Relaxed structures: ZnAl2S4

One point defect at a time was put into ZnAl2S4: Al vacancy; Zn vacancy; F interstitial. The perfect cell has 28 atoms. Its lattice was held, and the atoms relaxed.

A neutral Al vacancy in ZnAl2S4 (Fd-3m), 28-atom cell, relaxed in PBE (GPAW):
{"group": "P2/m", "cell": {"a": 7.137, "b": 7.137, "c": 10.093, "beta": 90.0}, "sites": [["Al", "1b", 0, 0.5, 0], ["Al", "1e", 0.5, 0.5, 0], ["Al", "1g", 0.5, 0, 0.5], ["Al", "4o", 0.2483, 0.2454, 0.25], ["S", "2m", 0.0235, 0, 0.2695], ["S", "2m", 0.4839, 0, 0.258], ["S", "2n", 0.0192, 0.5, 0.2421], ["S", "2n", 0.4775, 0.5, 0.2341], ["S", "4o", 0.2472, 0.268, 0.0079], ["S", "4o", 0.2755, 0.2437, 0.4884], ["Zn", "2m", 0.2365, 0, 0.8709], ["Zn", "2n", 0.2558, 0.5, 0.6301]]}

A neutral Zn vacancy in ZnAl2S4 (Fd-3m), 28-atom cell, spin-polarized, relaxed in PBE (GPAW):
{"group": "P-4m2", "cell": {"a": 7.137, "c": 10.093}, "sites": [["Al", "4j", 0, 0.2509, 0.3718], ["Al", "4k", 0.249, 0.5, 0.1258], ["S", "4j", 0, 0.2315, 0.6148], ["S", "4j", 0, 0.2728, 0.1361], ["S", "4k", 0.2332, 0.5, 0.3675], ["S", "4k", 0.27, 0.5, 0.8843], ["Zn", "1c", 0.5, 0.5, 0.5], ["Zn", "2g", 0, 0.5, 0.7524]]}

A neutral F interstitial in ZnAl2S4 (Fd-3m), 28-atom cell, relaxed in PBE (GPAW):
29
Lattice="0 -5.0466 -5.0466 0 -5.0466 5.0466 -10.0932 0 0" pbc="T T T"
Zn -4.996 -4.984 -4.958
S -1.066 -3.914 -3.886
Al -8.832 -3.797 -3.773
F -3.785 -3.799 -3.771
S -6.504 -3.684 -3.656
Zn -2.574 -2.612 -2.586
Zn -7.576 -7.58 -2.512
S -1.347 -6.418 -1.344
S -8.736 -3.697 -1.328
S -6.394 -1.346 -1.316
Al -3.785 -6.322 -1.248
S -6.223 -6.226 -1.152
Al -6.319 -3.794 -1.227
Al -8.832 -1.274 -1.249
S -1.176 -1.207 -1.178
S -3.897 -3.901 -1.081
Zn -10.087 -5.058 0.01
S -3.899 -6.154 1.173
S -6.239 -3.884 1.191
S -8.927 -1.195 1.174
Al -6.321 -6.302 1.282
Al -3.785 -3.799 1.275
Al -1.251 -1.296 1.27
S -8.738 -6.4 1.375
S -1.331 -3.714 1.36
S -3.673 -1.443 1.377
S -3.671 -3.696 3.631
Al -1.249 -3.805 3.779
S -8.925 -3.898 3.876
